Relaxed structures: MgPt2In

Films of MgPt2In with (100) faces were cut to different thicknesses. Each has the bulk's composition, and bare surfaces. Indices refer to the conventional cell of the ordered crystal (I4/mmm). On the tetragonal axes of the simpler crystal in which Mg and In aren't told apart, (100) is of the type {110}. The in-plane lattice was held at the bulk's, and all atoms relaxed.

MgPt2In (I4/mmm), relaxed in r2SCAN+rVV10:
{"group": "I4/mmm", "cell": {"a": 4.169, "c": 7.498}, "sites": [["In", "2b", 0, 0, 0.5], ["Mg", "2a", 0, 0, 0], ["Pt", "4d", 0, 0.5, 0.25]]}

The (100) surface of MgPt2In (I4/mmm), 4.2 Å film, relaxed in r2SCAN:
8
Lattice="4.1884 0 0 0 7.5183 0 0 0 15.0776" pbc="T T F"
In 2.094 0 6.173
Mg 2.094 3.759 6.313
Pt 0 1.67 6.714
Pt 0 5.848 6.714
Pt 2.094 2.089 8.363
Pt 2.094 5.43 8.363
Mg 0 0 8.764
In 0 3.759 8.904

The (100) surface of MgPt2In (I4/mmm), 4.2 Å film, relaxed in PBEsol:
8
Lattice="4.1551 0 0 0 7.5397 0 0 0 15.0776" pbc="T T F"
In 2.078 0 6.197
Mg 2.078 3.77 6.301
Pt 0 1.677 6.721
Pt 0 5.863 6.721
Pt 2.078 2.093 8.357
Pt 2.078 5.447 8.357
Mg 0 0 8.776
In 0 3.77 8.881

The (100) surface of MgPt2In (I4/mmm), 4.2 Å film, relaxed in r2SCAN+rVV10:
8
Lattice="4.1695 0 0 0 7.4976 0 0 0 15.0776" pbc="T T F"
In 2.085 0 6.172
Mg 2.085 3.749 6.303
Pt 0 1.668 6.716
Pt 0 5.83 6.716
Pt 2.085 2.081 8.362
Pt 2.085 5.417 8.362
Mg 0 0 8.774
In 0 3.749 8.905

The (100) surface of MgPt2In (I4/mmm), 6.2 Å film, relaxed in r2SCAN:
12
Lattice="4.1884 0 0 0 7.5183 0 0 0 17.1551" pbc="T T F"
In 2.094 0 6.132
Mg 2.094 3.759 6.37
Pt 0 1.745 6.66
Pt 0 5.774 6.66
Mg 0 0 8.578
Pt 2.094 1.924 8.578
In 0 3.759 8.578
Pt 2.094 5.594 8.578
Pt 0 1.745 10.495
Pt 0 5.774 10.495
Mg 2.094 3.759 10.785
In 2.094 0 11.023

The (100) surface of MgPt2In (I4/mmm), 6.2 Å film, relaxed in PBEsol:
12
Lattice="4.1551 0 0 0 7.5397 0 0 0 17.1551" pbc="T T F"
In 2.078 0 6.16
Mg 2.078 3.77 6.36
Pt 0 1.756 6.675
Pt 0 5.784 6.675
Mg 0 0 8.578
Pt 2.078 1.932 8.578
In 0 3.77 8.578
Pt 2.078 5.608 8.578
Pt 0 1.756 10.48
Pt 0 5.784 10.48
Mg 2.078 3.77 10.796
In 2.078 0 10.995

The (100) surface of MgPt2In (I4/mmm), 6.2 Å film, relaxed in r2SCAN+rVV10:
12
Lattice="4.1695 0 0 0 7.4976 0 0 0 17.1551" pbc="T T F"
In 2.085 0 6.136
Mg 2.085 3.749 6.357
Pt 0 1.742 6.664
Pt 0 5.755 6.664
Mg 0 0 8.578
Pt 2.085 1.915 8.578
In 0 3.749 8.578
Pt 2.085 5.583 8.578
Pt 0 1.742 10.491
Pt 0 5.755 10.491
Mg 2.085 3.749 10.798
In 2.085 0 11.019

The (100) surface of MgPt2In (I4/mmm), 8.3 Å film, relaxed in r2SCAN:
16
Lattice="4.1884 0 0 0 7.5183 0 0 0 19.2327" pbc="T T F"
In 2.094 0 6.094
Mg 2.094 3.759 6.363
Pt 0 1.68 6.656
Pt 0 5.839 6.656
In 0 3.759 8.479
Mg 0 0 8.642
Pt 2.094 1.887 8.592
Pt 2.094 5.631 8.592
Pt 0 1.872 10.641
Mg 2.094 3.759 10.59
Pt 0 5.646 10.641
In 2.094 0 10.754
Pt 2.094 2.079 12.576
Pt 2.094 5.439 12.576
Mg 0 0 12.87
In 0 3.759 13.139

The (100) surface of MgPt2In (I4/mmm), 8.3 Å film, relaxed in PBEsol:
16
Lattice="4.1551 0 0 0 7.5397 0 0 0 19.2327" pbc="T T F"
In 2.078 0 6.149
Mg 2.078 3.77 6.354
Pt 0 1.704 6.679
Pt 0 5.835 6.679
In 0 3.77 8.493
Mg 0 0 8.645
Pt 2.078 1.888 8.6
Pt 2.078 5.651 8.6
Pt 0 1.882 10.632
Mg 2.078 3.77 10.588
Pt 0 5.658 10.632
In 2.078 0 10.74
Pt 2.078 2.066 12.553
Pt 2.078 5.474 12.553
Mg 0 0 12.879
In 0 3.77 13.083

The (100) surface of MgPt2In (I4/mmm), 8.3 Å film, relaxed in r2SCAN+rVV10:
16
Lattice="4.1695 0 0 0 7.4976 0 0 0 19.2327" pbc="T T F"
In 2.085 0 6.106
Mg 2.085 3.749 6.353
Pt 0 1.68 6.665
Pt 0 5.817 6.665
In 0 3.749 8.482
Mg 0 0 8.645
Pt 2.085 1.878 8.597
Pt 2.085 5.619 8.597
Pt 0 1.871 10.635
Mg 2.085 3.749 10.588
Pt 0 5.627 10.635
In 2.085 0 10.751
Pt 2.085 2.069 12.568
Pt 2.085 5.429 12.568
Mg 0 0 12.88
In 0 3.749 13.127

The (100) surface of MgPt2In (I4/mmm), 10.4 Å film, relaxed in r2SCAN:
20
Lattice="4.1884 0 0 0 7.5183 0 0 0 21.3102" pbc="T T F"
In 2.094 0 6.078
Mg 2.094 3.759 6.342
Pt 0 1.688 6.654
Pt 0 5.83 6.654
In 0 3.759 8.483
Mg 0 0 8.624
Pt 2.094 1.903 8.579
Pt 2.094 5.615 8.579
In 2.094 0 10.655
Pt 0 1.929 10.655
Mg 2.094 3.759 10.655
Pt 0 5.59 10.655
Mg 0 0 12.686
Pt 2.094 1.903 12.731
Pt 2.094 5.615 12.731
In 0 3.759 12.827
Pt 0 1.688 14.656
Pt 0 5.83 14.656
Mg 2.094 3.759 14.968
In 2.094 0 15.232

The (100) surface of MgPt2In (I4/mmm), 10.4 Å film, relaxed in PBEsol:
20
Lattice="4.1551 0 0 0 7.5397 0 0 0 21.3102" pbc="T T F"
In 2.078 0 6.132
Mg 2.078 3.77 6.348
Pt 0 1.707 6.684
Pt 0 5.832 6.684
In 0 3.77 8.503
Mg 0 0 8.636
Pt 2.078 1.906 8.595
Pt 2.078 5.633 8.595
In 2.078 0 10.655
Pt 0 1.931 10.655
Mg 2.078 3.77 10.655
Pt 0 5.609 10.655
Mg 0 0 12.675
Pt 2.078 1.906 12.716
Pt 2.078 5.633 12.716
In 0 3.77 12.807
Pt 0 1.707 14.626
Pt 0 5.832 14.626
Mg 2.078 3.77 14.962
In 2.078 0 15.178

The (100) surface of MgPt2In (I4/mmm), 10.4 Å film, relaxed in r2SCAN+rVV10:
20
Lattice="4.1695 0 0 0 7.4976 0 0 0 21.3102" pbc="T T F"
In 2.085 0 6.092
Mg 2.085 3.749 6.337
Pt 0 1.688 6.667
Pt 0 5.81 6.667
In 0 3.749 8.49
Mg 0 0 8.631
Pt 2.085 1.895 8.588
Pt 2.085 5.602 8.588
In 2.085 0 10.655
Pt 0 1.923 10.655
Mg 2.085 3.749 10.655
Pt 0 5.574 10.655
Mg 0 0 12.679
Pt 2.085 1.895 12.722
Pt 2.085 5.602 12.722
In 0 3.749 12.82
Pt 0 1.688 14.643
Pt 0 5.81 14.643
Mg 2.085 3.749 14.973
In 2.085 0 15.218
